Crystal record: TaVRu2 (P4/mmm)

The starting structure is that of VRu (Pm-3m), with half of the V replaced by Ta in one ordered arrangement.

PBEsol: plane-wave DFT (GPAW), gave the structure
PET-MAD-S 1.6: machine-learned potential, relaxed for itself

Computing times, on virtual CPUs of a shared server
Method | k-points | One run
PBEsol (GPAW) | 13×13×6 | 84 s on 2 CPUs
PET-MAD-S 1.6 | n/a | under 1 s on 1 CPU
One run is the wall time to compute the 4-atom cell from scratch, at fixed geometry with those k-points, plus any analysis of its bands, orbitals and charges, which differs between methods.

The density of states is a broadened average over interpolated bands, and can be 20% or more from the value at the Fermi level itself. The Fermi velocity is from interpolated bands, which at times puts it 10 to 20% too low.

The crystal is tetragonal (P4/mmm). Its primitive cell in POSCAR format:
TaVRu2
1.0
2.9272 0 0
0 2.9272 0
0 0 6.6954
V Ru Ta
1 2 1
Direct
0.5 0.5 0.5
0 0 0.7197
0 0 0.2803
0.5 0.5 0

At 0 K, PBEsol finds no imaginary vibration at the zone centre.

Property | PBEsol | PET-MAD-S 1.6
Formation energy (eV/atom) | −0.256 | −0.330
Volume per atom (Å³) | 14.34 | 14.63
Bulk modulus (GPa) | 273 | 201
Density of states at E_F (states/eV per atom) | 0.98 | n/a
Shear modulus (GPa) | 84 | 62
Debye temperature from elasticity (K) | 356 | 308
Highest phonon at Γ (cm⁻¹) | 252 | 287
Mean Fermi velocity (10⁵ m/s) | 3.5 | n/a

It has no band gap in PBEsol, and the states at the Fermi level are mainly Ru d and V d.